Relaxed structures: RuAl

A uniaxial stress strained RuAl along [110]. Positive strain is tensile. The atoms and the rest of the lattice relaxed, so that the only stress is the imposed one.

RuAl (Pm-3m), -2.4% uniaxial strain along [110], relaxed in PBE:
{"group": "Cmmm", "cell": {"a": 4.146, "b": 4.262, "c": 3.035}, "sites": [["Al", "2a", 0, 0, 0], ["Ru", "2c", 0, 0.5, 0.5]]}

RuAl (Pm-3m), -1.2% uniaxial strain along [110], relaxed in PBE:
{"group": "Cmmm", "cell": {"a": 4.197, "b": 4.255, "c": 3.019}, "sites": [["Al", "2a", 0, 0, 0], ["Ru", "2c", 0, 0.5, 0.5]]}

RuAl (Pm-3m), +1.2% uniaxial strain along [110], relaxed in PBE:
{"group": "Cmmm", "cell": {"a": 4.241, "b": 4.299, "c": 2.99}, "sites": [["Al", "2a", 0, 0, 0], ["Ru", "2c", 0, 0.5, 0.5]]}

RuAl (Pm-3m), +2.4% uniaxial strain along [110], relaxed in PBE:
{"group": "Cmmm", "cell": {"a": 4.235, "b": 4.35, "c": 2.977}, "sites": [["Al", "2a", 0, 0, 0], ["Ru", "2c", 0, 0.5, 0.5]]}

RuAl (Pm-3m), +2.4% uniaxial strain along [110], other dimensions held, relaxed in PBE:
{"group": "Cmmm", "cell": {"a": 4.248, "b": 4.35, "c": 3.004}, "sites": [["Al", "2a", 0, 0, 0], ["Ru", "2c", 0, 0.5, 0.5]]}
